Relaxed structures: Ge4SSe3

Biaxial strain was applied to Ge4SSe3 in the (001) plane. Positive strain is tensile. Indices refer to the conventional cell of the ordered crystal (Pm). The atoms and the rest of the lattice relaxed, so that the only stress is the imposed one.

Ge4SSe3 (Pm), relaxed in rev-vdW-DF2 (VASP):
{"group": "Pm", "cell": {"a": 8.726, "b": 3.84, "c": 10.901, "beta": 90.07}, "sites": [["Ge", "1a", 0.3045, 0, 0.6222], ["Ge", "1a", 0.4368, 0, 0.1299], ["Ge", "1a", 0.8062, 0, 0.6208], ["Ge", "1a", 0.9439, 0, 0.1213], ["Ge", "1b", 0.0557, 0.5, 0.8791], ["Ge", "1b", 0.2006, 0.5, 0.3736], ["Ge", "1b", 0.5559, 0.5, 0.8773], ["Ge", "1b", 0.6804, 0.5, 0.3761], ["S", "1a", 0.499, 0, 0.3498], ["S", "1b", 0.2551, 0.5, 0.1544], ["Se", "1a", 0.0007, 0, 0.3532], ["Se", "1a", 0.2544, 0, 0.8572], ["Se", "1a", 0.7542, 0, 0.8542], ["Se", "1b", 0.0045, 0.5, 0.6451], ["Se", "1b", 0.5033, 0.5, 0.6426], ["Se", "1b", 0.7448, 0.5, 0.1433]]}

Ge4SSe3 (Pm), +1.2% biaxial strain in the (001) plane, relaxed in rev-vdW-DF2 (VASP):
{"group": "Pm", "cell": {"a": 8.83, "b": 3.885, "c": 10.854, "beta": 90.06}, "sites": [["Ge", "1a", 0.3053, 0, 0.6217], ["Ge", "1a", 0.4373, 0, 0.1301], ["Ge", "1a", 0.8073, 0, 0.6204], ["Ge", "1a", 0.9419, 0, 0.121], ["Ge", "1b", 0.0568, 0.5, 0.8795], ["Ge", "1b", 0.2001, 0.5, 0.373], ["Ge", "1b", 0.5565, 0.5, 0.8775], ["Ge", "1b", 0.6792, 0.5, 0.377], ["S", "1a", 0.5011, 0, 0.3501], ["S", "1b", 0.2585, 0.5, 0.154], ["Se", "1a", 0.0036, 0, 0.3527], ["Se", "1a", 0.252, 0, 0.8569], ["Se", "1a", 0.7514, 0, 0.854], ["Se", "1b", 0.0021, 0.5, 0.6453], ["Se", "1b", 0.5006, 0.5, 0.6427], ["Se", "1b", 0.7464, 0.5, 0.1439]]}

Ge4SSe3 (Pm), +2.4% biaxial strain in the (001) plane, relaxed in rev-vdW-DF2 (VASP):
{"group": "Pm", "cell": {"a": 8.935, "b": 3.932, "c": 10.797, "beta": 90.05}, "sites": [["Ge", "1a", 0.3059, 0, 0.6212], ["Ge", "1a", 0.4378, 0, 0.1302], ["Ge", "1a", 0.809, 0, 0.6199], ["Ge", "1a", 0.9394, 0, 0.1203], ["Ge", "1b", 0.0585, 0.5, 0.8804], ["Ge", "1b", 0.1995, 0.5, 0.3724], ["Ge", "1b", 0.5572, 0.5, 0.8777], ["Ge", "1b", 0.6774, 0.5, 0.3781], ["S", "1a", 0.5027, 0, 0.3506], ["S", "1b", 0.262, 0.5, 0.1536], ["Se", "1a", 0.0064, 0, 0.352], ["Se", "1a", 0.25, 0, 0.8568], ["Se", "1a", 0.7487, 0, 0.8536], ["Se", "1b", 0.0002, 0.5, 0.6458], ["Se", "1b", 0.4978, 0.5, 0.6427], ["Se", "1b", 0.7475, 0.5, 0.1446]]}

Ge4SSe3 (Pm), +3.6% biaxial strain in the (001) plane, relaxed in rev-vdW-DF2 (VASP):
{"group": "Pm", "cell": {"a": 9.04, "b": 3.978, "c": 10.729, "beta": 90.04}, "sites": [["Ge", "1a", 0.3066, 0, 0.6203], ["Ge", "1a", 0.4382, 0, 0.1301], ["Ge", "1a", 0.811, 0, 0.619], ["Ge", "1a", 0.9364, 0, 0.1193], ["Ge", "1b", 0.0603, 0.5, 0.8816], ["Ge", "1b", 0.199, 0.5, 0.372], ["Ge", "1b", 0.5579, 0.5, 0.878], ["Ge", "1b", 0.6754, 0.5, 0.3797], ["S", "1a", 0.5043, 0, 0.3512], ["S", "1b", 0.2657, 0.5, 0.1533], ["Se", "1a", 0.0094, 0, 0.351], ["Se", "1a", 0.2481, 0, 0.8568], ["Se", "1a", 0.7458, 0, 0.8531], ["Se", "1b", 0.4949, 0.5, 0.6427], ["Se", "1b", 0.7484, 0.5, 0.1455], ["Se", "1b", 0.9984, 0.5, 0.6463]]}

Ge4SSe3 (Pm), +3.6% biaxial strain in the (001) plane, other dimensions held, relaxed in rev-vdW-DF2 (VASP):
{"group": "Pm", "cell": {"a": 9.04, "b": 3.978, "c": 10.902, "beta": 90.08}, "sites": [["Ge", "1a", 0.307, 0, 0.6233], ["Ge", "1a", 0.4369, 0, 0.1324], ["Ge", "1a", 0.8106, 0, 0.6222], ["Ge", "1a", 0.9372, 0, 0.1221], ["Ge", "1b", 0.0602, 0.5, 0.8784], ["Ge", "1b", 0.198, 0.5, 0.3707], ["Ge", "1b", 0.5583, 0.5, 0.875], ["Ge", "1b", 0.6762, 0.5, 0.376], ["S", "1a", 0.5043, 0, 0.3497], ["S", "1b", 0.2639, 0.5, 0.1551], ["Se", "1a", 0.0077, 0, 0.3509], ["Se", "1a", 0.249, 0, 0.8561], ["Se", "1a", 0.7472, 0, 0.8529], ["Se", "1b", 0.4963, 0.5, 0.6431], ["Se", "1b", 0.7482, 0.5, 0.1454], ["Se", "1b", 0.9991, 0.5, 0.6467]]}
